Relaxed structures: CdMnS2

In CdMnS2, every Mn atom was replaced by Ni or Cu. Each began in the structure of CdMnS2, and the atoms and the lattice relaxed within its symmetry.

CdCuS2 (R3m), held on the lattice of CdMnS2, relaxed in PBE (Quantum ESPRESSO):
{"group": "R3m", "cell": {"a": 4.092, "c": 19.911}, "sites": [["Cd", "3a", 0, 0, 0.9982], ["Cu", "3a", 0, 0, 0.5016], ["S", "3a", 0, 0, 0.3836], ["S", "3a", 0, 0, 0.8666]]}
